Crystal record: AuCuS4 (P2/c)

AuCuS4 was modelled from AuAgS4 (P2/c) by replacing Ag by Cu.

HSE06: hybrid DFT (VASP), gave the structure
r2SCAN: meta-GGA DFT (VASP), relaxed for itself
TASK: meta-GGA DFT (GPAW), at the HSE06 geometry
LC-ωPBE: hybrid DFT (VASP), at the HSE06 geometry

Computing times, on virtual CPUs of a shared Intel Xeon server
Method | k-points | One run
HSE06 (VASP) | 2×3×2 | not given
r2SCAN (VASP) | 4×6×4 | not given
TASK (GPAW) | 4×6×4 | 2.3 min on 6 CPUs
LC-ωPBE (VASP) | 2×4×2 | not given
One run is the wall time to compute the 12-atom cell from scratch, at fixed geometry with those k-points, plus any analysis of its bands, orbitals and charges, which differs between methods. Semilocal runs correct the energies, forces and stresses of HSE06 (VASP) for a coarse k-mesh, and a single run's time leaves them out.

The formation energy's elemental references include the S8 molecule. Optical values are for the mean permittivity over polarisations, from direct transitions, broadened by 0.1 eV or more, and lack excitons, local fields and phonons. They have a k-mesh of their own (6×10×6), which can leave them a few per cent off. For LC-ωPBE they come from the transitions of r2SCAN, all moved by the difference between the direct gaps, which can jump by a few tenths of an eV where that gap changes its k-point or its bands. For HSE06 they come from its own bands, often on a coarser mesh. The onset of absorption is not the band gap. In tests on known crystals, it was typically 23% too low in PBEsol and 8% too low in r2SCAN, but 9% too high with the hybrid HSE06. In tests on transparent crystals, the index at 589 nm was typically 11% too high in PBEsol and 6% too high in r2SCAN, and 3 or 4% off with the hybrid HSE06. In tests on known crystals, the index and extinction at 193 nm were typically 0.1 off, and at times 0.6. A method whose gap is too narrow can find absorption in a crystal that is really transparent at that wavelength. TASK is a meta-GGA for band gaps, whose exchange depends strongly on the kinetic energy density, with LDA correlation. LC-ωPBE is a long-range-corrected hybrid that was made for molecules, and leaves out a solid's screening. LC-ωPBE typically makes a semiconductor's gap 4.5 eV too wide. The HSE06 k-mesh is coarse, which can put its gap about 0.1 eV off.

data_AuCuS4
_symmetry_space_group_name_H-M 'P2/c'
_symmetry_Int_Tables_number 13
_cell_length_a 7.626
_cell_length_b 4.315
_cell_length_c 8.354
_cell_angle_alpha 90
_cell_angle_beta 123.02
_cell_angle_gamma 90
loop_
_atom_site_label
_atom_site_fract_x
_atom_site_fract_y
_atom_site_fract_z
S1 0.199 0.6049 0.1929
S2 0.2848 0.1468 0.5375
Cu1 0 0.047 0.75
Au1 0.5 0.5 0

Cu has 4 S at 2.35 to 2.36 Å; Au has 4 S at 2.37 to 2.38 Å.

Band gap (eV): HSE06 gives 0.89, r2SCAN gives 0.18, TASK gives 0.32, LC-ωPBE gives 5.24
Formation energy (eV/atom): HSE06 gives −0.050, r2SCAN gives −0.125
Volume per atom (Å³): HSE06 gives 19.21, r2SCAN gives 19.01
Onset of strong absorption (10 per μm), in eV: HSE06 gives 1.48, r2SCAN gives 0.77, LC-ωPBE gives 5.59
Reflectance at 589 nm (%): HSE06 gives 39.6, r2SCAN gives 35.8, LC-ωPBE gives 21.0
Refractive index at 589 nm: HSE06 gives 3.12, r2SCAN gives 1.91, LC-ωPBE gives 2.69
Extinction coefficient at 193 nm: HSE06 gives 1.35, r2SCAN gives 1.42, LC-ωPBE gives 2.74
Harmonic-mean electron mass (m_e): TASK gives 0.309
Harmonic-mean hole mass (m_e): TASK gives 0.49

In HSE06 the gap is indirect.